Relaxed structures: MoReS3Se

In a sheet of MoReS3Se, every Mo atom was replaced by Ti or W. Each began in the structure of MoReS3Se, and the atoms and the in-plane lattice relaxed within its symmetry.

A sheet of MoReS3Se, relaxed in rVV10 (VASP):
6
Lattice="3.201 0 0 0 5.6218 0 0 0 16.4174" pbc="T T F"
S 0 5.145 6.471
S 1.6 2.327 6.596
Mo 1.6 0.343 8.105
Re 0 3.392 8.105
S 1.6 2.324 9.608
Se 0 5.149 9.953

A sheet of MoReS3Se, relaxed in r2SCAN (VASP):
6
Lattice="3.2053 0 0 0 5.5911 0 0 0 16.4174" pbc="T T F"
S 0 5.114 6.538
S 1.603 2.321 6.632
Mo 1.603 0.358 8.109
Re 0 3.349 8.108
S 1.603 2.318 9.575
Se 0 5.117 9.875

A sheet of TiReS3Se, relaxed in PBE (Quantum ESPRESSO):
6
Lattice="3.2321 0 0 0 5.6915 0 0 0 16.4046" pbc="T T F"
S 1.616 2.41 6.593
S 0 5.186 6.605
Ti 1.616 0.433 8.081
Re 0 3.315 8.108
S 1.616 2.384 9.597
Se 0 5.183 9.819

A sheet of TiReS3Se, relaxed in rVV10 (VASP):
6
Lattice="3.2651 0 0 0 5.7445 0 0 0 16.4046" pbc="T T F"
S 1.633 2.427 6.576
S 0 5.243 6.596
Ti 1.633 0.436 8.078
Re 0 3.344 8.107
S 1.633 2.399 9.609
Se 0 5.238 9.838

A sheet of TiReS3Se, relaxed in r2SCAN (VASP):
6
Lattice="3.2319 0 0 0 5.6969 0 0 0 16.4046" pbc="T T F"
S 1.616 2.412 6.605
S 0 5.192 6.616
Ti 1.616 0.431 8.085
Re 0 3.318 8.109
S 1.616 2.388 9.587
Se 0 5.188 9.801

A sheet of WReS3Se, relaxed in PBE (Quantum ESPRESSO):
6
Lattice="3.1844 0 0 0 5.559 0 0 0 16.4431" pbc="T T F"
S 0 5.089 6.503
S 1.592 2.301 6.625
W 1.592 0.344 8.119
Re 0 3.347 8.121
S 1.592 2.298 9.609
Se 0 5.091 9.937

A sheet of WReS3Se, relaxed in rVV10 (VASP):
6
Lattice="3.2152 0 0 0 5.6173 0 0 0 16.4431" pbc="T T F"
S 0 5.144 6.484
S 1.608 2.323 6.607
W 1.608 0.345 8.118
Re 0 3.386 8.12
S 1.608 2.32 9.623
Se 0 5.147 9.963
